Relaxed structures: La3PdZn

Films of La3PdZn were cut with (100) or (110) faces. Each has the bulk's composition, and bare surfaces. Indices refer to the conventional cell of the ordered crystal (C2/m). The in-plane lattice was held at the bulk's, and all atoms relaxed.

La3PdZn (C2/m), relaxed in PBEsol:
{"group": "C2/m", "cell": {"a": 9.261, "b": 6.708, "c": 9.504, "beta": 118.1}, "sites": [["La", "4i", 0.1051, 0, 0.32], ["La", "4i", 0.1866, 0.5, 0.8992], ["La", "4i", 0.2184, 0.5, 0.3134], ["Pd", "4g", 0, 0.2199, 0], ["Zn", "4h", 0, 0.318, 0.5]]}

The (100) surface of La3PdZn (C2/m), 8.2 Å film, relaxed in r2SCAN:
20
Lattice="6.878 0 0 0 9.673 0 0 0 20.6524" pbc="T T F"
La 0 5.303 6.83
La 0 9.622 6.896
La 3.439 5.133 7.56
La 3.439 0.275 7.846
Zn 1.273 2.673 8.236
Zn 5.605 2.673 8.236
Pd 1.456 7.456 8.336
Pd 5.422 7.456 8.336
La 0 0.142 10.093
La 0 5.254 10.155
La 3.439 7.432 10.498
La 3.439 2.872 10.559
Pd 1.983 5.23 12.316
Pd 4.895 5.23 12.316
Zn 2.166 0.341 12.416
Zn 4.712 0.341 12.416
La 0 2.738 12.806
La 0 7.553 13.092
La 3.439 3.065 13.757
La 3.439 7.383 13.822

The (100) surface of La3PdZn (C2/m), 8.2 Å film, relaxed in PBEsol:
20
Lattice="6.7085 0 0 0 9.5032 0 0 0 20.6524" pbc="T T F"
La 0 5.189 6.8
La 0 0.018 6.893
La 3.354 5.043 7.62
La 3.354 0.239 7.933
Zn 1.273 2.639 8.299
Zn 5.436 2.639 8.299
Pd 1.438 7.328 8.319
Pd 5.27 7.328 8.319
La 0 0.107 10.027
La 0 5.202 10.077
La 3.354 2.854 10.625
La 3.354 7.261 10.576
Pd 1.916 5.136 12.334
Pd 4.792 5.136 12.334
Zn 2.082 0.321 12.354
Zn 4.627 0.321 12.354
La 0 2.722 12.719
La 0 7.421 13.032
La 3.354 2.942 13.759
La 3.354 7.275 13.853

The (110) surface of La3PdZn (C2/m), 10.4 Å film, relaxed in r2SCAN:
20
Lattice="5.7718 -0.0375 0 -2.1703 9.0156 0 0 0 22.2794" pbc="T T F"
La 0.317 2.596 6.592
La 3.707 0.356 7.332
La -0.117 5.727 7.333
Zn 2.9 3.893 7.539
Pd -1.29 8.82 7.478
Zn 4.46 3.211 9.327
Pd 0.55 7.634 9.548
La 3.429 7.096 9.723
La 1.518 1.554 9.856
La 1.411 4.526 10.442
La 4.387 1.109 11.838
La 4.281 4.082 12.423
La 0.199 7.555 12.556
Pd 3.077 7.017 12.732
Zn 1.338 2.424 12.952
Zn 2.898 1.742 14.74
Pd -0.854 5.868 14.802
La 2.091 5.279 14.947
La -2.027 8.961 14.946
La -0.291 3.077 15.688

The (110) surface of La3PdZn (C2/m), 10.4 Å film, relaxed in PBEsol:
20
Lattice="5.7174 -0.0002 0 -2.0931 8.7851 0 0 0 22.2794" pbc="T T F"
La 0.468 2.567 6.72
La 0.156 5.646 7.374
La 3.893 0.439 7.454
Zn 2.979 3.988 7.602
Pd -0.999 8.562 7.555
Zn 4.526 3.262 9.353
Pd 0.801 7.492 9.643
La 3.639 6.817 9.688
La 1.562 1.589 9.852
La 1.446 4.496 10.621
La 4.334 1.04 11.659
La 4.218 3.947 12.428
Pd 2.885 6.83 12.637
La 0.047 7.504 12.592
Zn 1.253 2.274 12.927
Zn 2.801 1.548 14.677
Pd -1.032 5.76 14.724
La 1.887 5.097 14.825
La 3.53 8.675 14.905
La -0.406 2.97 15.56
